WZr2TiSi4 (Pm)

WZr2TiSi4 was modelled from HfZr2TiSi4 (Pm; itself made from TiSi by substitution) by replacing Hf by W.

We optimised the atoms and lattice with plane-wave PBE in GPAW, keeping the symmetry. We then ran r2SCAN (VASP) on the result. For comparison we relaxed it with the machine-learned potential SevenNet-0.

Computing times, on virtual CPUs of a shared server
Method | k-points | One run
PBE (GPAW) | 8×11×6 | 3.6 min on 8 CPUs
r2SCAN (VASP) | 8×11×6 | not given
SevenNet-0 | n/a | under 1 s on 1 CPU
One run is the wall time to compute the 8-atom cell from scratch, at fixed geometry with those k-points, plus any analysis of its bands, orbitals and charges, which differs between methods.

The density of states is a broadened average over interpolated bands, and can be 20% or more from the value at the Fermi level itself.

The crystal is monoclinic (Pm). Its primitive cell in extended XYZ format, in Å:
8
Lattice="5.128 0 0.0488 0 3.7749 0 0.0091 0 6.6397" pbc="T T T"
Si 4.412 1.887 3.535
Si 0.73 0 2.927
Si 1.86 0 6.488
Si 3.29 1.887 0.43
Ti 3.234 0 2.179
Zr 1.914 1.887 4.505
Zr 4.475 0 5.52
W 0.634 1.887 1.17

Property | PBE | SevenNet-0 | r2SCAN
Formation energy (eV/atom) | −0.633 | −0.715 | n/a
Volume per atom (Å³) | 16.07 | 16.12 | n/a
Bulk modulus (GPa) | n/a | 146 | n/a
Density of states at E_F (states/eV per atom) | 0.58 | n/a | 0.51

It has no band gap in PBE, and the states at the Fermi level are mainly W d, Ti d and Zr d.

At 0 K, SevenNet-0 finds no imaginary vibration in a supercell of 64 atoms.